Crystal record: MgSc6Sn (P-6m2)

MgSc6Sn was derived from MgZr6Sn (P-6m2) by replacing Zr by Sc.

Method
r2SCAN: meta-GGA DFT (our DFT code), gave the structure
HSE06: hybrid DFT (our DFT code), relaxed for itself
PBEsol: plane-wave DFT (our DFT code), relaxed for itself
PET-OMat-S: machine-learned potential, relaxed for itself

Computing times, on virtual CPUs of a shared AMD EPYC server
Method | k-points | One run
r2SCAN (our DFT code) | 7×7×8 | 81 s on 1 CPU
PBEsol (our DFT code) | 7×7×8 | 51 s on 1 CPU
rSCAN (VASP) | 7×7×8 | not given
SCAN+rVV10 (VASP) | 7×7×8 | not given
HISS (our DFT code) | 6×6×7 | 86 s on 6 CPUs
HSE06 (our DFT code) | 6×6×7 | 88 s on 6 CPUs
PET-OMat-S | n/a | under 1 s on 1 CPU
One run is the wall time to compute the 8-atom cell from scratch, at fixed geometry with those k-points, plus any analysis of its bands, orbitals and charges, which differs between methods.

HSE06 tends to make a metal's bands too wide and its moments too large, so a GGA is often nearer to measurement. The density of states is a broadened average over interpolated bands, and can be 20% or more from the value at the Fermi level itself.

Structure
data_MgSc6Sn
_symmetry_space_group_name_H-M 'P-6m2'
_symmetry_Int_Tables_number 187
_cell_length_a 6.458
_cell_length_b 6.458
_cell_length_c 5.19
_cell_angle_alpha 90
_cell_angle_beta 90
_cell_angle_gamma 120
loop_
_atom_site_label
_atom_site_fract_x
_atom_site_fract_y
_atom_site_fract_z
Mg1 0.6667 0.3333 0
Sc1 0.1639 0.3278 0
Sc2 0.5015 0.003 0.5
Sn1 0 0 0.5

Properties
Formation energy (eV/atom): r2SCAN gives −0.241, HSE06 gives −0.232, PBEsol gives −0.238, PET-OMat-S gives −0.218
Volume per atom (Å³): r2SCAN gives 23.43, HSE06 gives 23.66, PBEsol gives 22.52, PET-OMat-S gives 23.44
Bulk modulus (GPa): r2SCAN gives 61, PBEsol gives 62, PET-OMat-S gives 56
Density of states within 0.4 eV of E_F (states/eV per atom): r2SCAN gives 1.33, HSE06 gives 1.08, PBEsol gives 1.41
Shear modulus (GPa): r2SCAN gives 37, PBEsol gives 38, PET-OMat-S gives 34
Debye temperature from elasticity (K): r2SCAN gives 366, PBEsol gives 368, PET-OMat-S gives 351

It has no band gap in r2SCAN, and the states at the Fermi level are mainly Sc d. It has none in HISS or HSE06 either.

Stability
At 0 K, PBEsol finds no imaginary vibration at the zone centre.